Hg2Zn6S7Se (P3m1)

The starting structure is that of ZnS (P6_3mc), with 1/4 of the Zn replaced by Hg and 1/8 of the S replaced by Se in one ordered arrangement.

Method
We optimised the atoms and lattice with plane-wave PBE in GPAW, keeping the symmetry. We then ran the hybrid HSE06@PBE (GPAW) on the result. For comparison we relaxed it with the machine-learned potential SevenNet-0.

Computing times, on virtual CPUs of a shared server
Method | k-points | One run
PBE (GPAW) | 8×8×1 | 4.5 min on 6 CPUs
mBJ (VASP) | 8×8×1 | not given
HSE06@PBE (GPAW) | 5×5×1 | 5.7 min on 6 CPUs
SevenNet-0 | n/a | under 1 s on 1 CPU
One run is the wall time to compute the 16-atom cell from scratch, at fixed geometry with those k-points, plus any analysis of its bands, orbitals and charges, which differs between methods.

Spin-orbit coupling is left out of the properties listed below, though the crystal holds Hg. The formation energy's elemental references include the S8 molecule.

Properties
Method | Band gap (eV) | Formation energy (eV/atom) | Volume per atom (Å³) | Bulk modulus (GPa)
PBE | 0.79 | −0.621 | 22.12 | n/a
HSE06@PBE | 1.69 | n/a | n/a | n/a
SevenNet-0 | n/a | −0.603 | 22.22 | 61

In PBE the gap is direct; the valence edge is mainly S p; the conduction edge is mainly Zn s and S s. The force field Stillinger-Weber disagrees on the bulk modulus, giving 83 GPa.

Stability
At 0 K, SevenNet-0 finds no imaginary vibration in a supercell of 64 atoms.

Structure
The crystal is trigonal (P3m1). Its primitive cell in POSCAR format:
Hg2Zn6S7Se
1.0
0 -3.4235 1.9766
0 3.4235 1.9766
-26.1564 0 0
S Zn Se Hg
7 6 1 2
Direct
0.6667 0.3333 0.9779
0.3333 0.6667 0.2142
0.6667 0.3333 0.3321
0.3333 0.6667 0.8371
0.3333 0.6667 0.4729
0.6667 0.3333 0.7192
0 0 0.0959
0.3333 0.6667 0.7474
0.3333 0.6667 0.1243
0 0 0.0059
0.6667 0.3333 0.2424
0 0 0.5008
0.6667 0.3333 0.6296
0 0 0.5953
0.6667 0.3333 0.8803
0.3333 0.6667 0.3752